Relaxed structures: GeSe

The crystal structure of GeSe at 2 GPa was changed from rocksalt to Pnma, zinc blende or NiAs type. The composition was held, and the atoms and the lattice relaxed at 2 GPa within each structure's symmetry.

GeSe (Pnma), at 2 GPa, relaxed in r2SCAN+rVV10 (VASP):
{"group": "Pnma", "cell": {"a": 10.722, "b": 3.795, "c": 4.385}, "sites": [["Ge", "4c", 0.1202, 0.25, 0.1086], ["Se", "4c", 0.1467, 0.75, 0.4924]]}

GeSe (Pnma), at 2 GPa, relaxed in rev-vdW-DF2 (VASP):
{"group": "Pnma", "cell": {"a": 10.788, "b": 3.867, "c": 4.269}, "sites": [["Ge", "4c", 0.1199, 0.25, 0.1034], ["Se", "4c", 0.1444, 0.75, 0.5046]]}

GeSe (Pnma), at 2 GPa, relaxed in LDA (Quantum ESPRESSO):
{"group": "Pnma", "cell": {"a": 10.483, "b": 3.801, "c": 4.122}, "sites": [["Ge", "4c", 0.1158, 0.25, 0.0987], ["Se", "4c", 0.1439, 0.75, 0.5068]]}

GeSe (F-43m), at 2 GPa, relaxed in r2SCAN+rVV10 (VASP):
{"group": "F-43m", "cell": {"a": 6.158}, "sites": [["Ge", "4a", 0, 0, 0], ["Se", "4d", 0.25, 0.25, 0.75]]}

GeSe (F-43m), at 2 GPa, relaxed in rev-vdW-DF2 (VASP):
{"group": "F-43m", "cell": {"a": 6.2}, "sites": [["Ge", "4a", 0, 0, 0], ["Se", "4d", 0.25, 0.25, 0.75]]}

GeSe (F-43m), at 2 GPa, relaxed in LDA (Quantum ESPRESSO):
{"group": "F-43m", "cell": {"a": 6.059}, "sites": [["Ge", "4a", 0, 0, 0], ["Se", "4d", 0.25, 0.25, 0.75]]}

GeSe (P63/mmc), at 2 GPa, relaxed in r2SCAN+rVV10 (VASP):
{"group": "P6_3/mmc", "cell": {"a": 3.803, "c": 6.918}, "sites": [["Ge", "2a", 0, 0, 0], ["Se", "2c", "1/3", "2/3", 0.25]]}

GeSe (P63/mmc), at 2 GPa, relaxed in rev-vdW-DF2 (VASP):
{"group": "P6_3/mmc", "cell": {"a": 3.841, "c": 6.935}, "sites": [["Ge", "2a", 0, 0, 0], ["Se", "2c", "1/3", "2/3", 0.25]]}

GeSe (P63/mmc), at 2 GPa, relaxed in LDA (Quantum ESPRESSO):
{"group": "P6_3/mmc", "cell": {"a": 3.727, "c": 6.866}, "sites": [["Ge", "2a", 0, 0, 0], ["Se", "2c", "1/3", "2/3", 0.25]]}
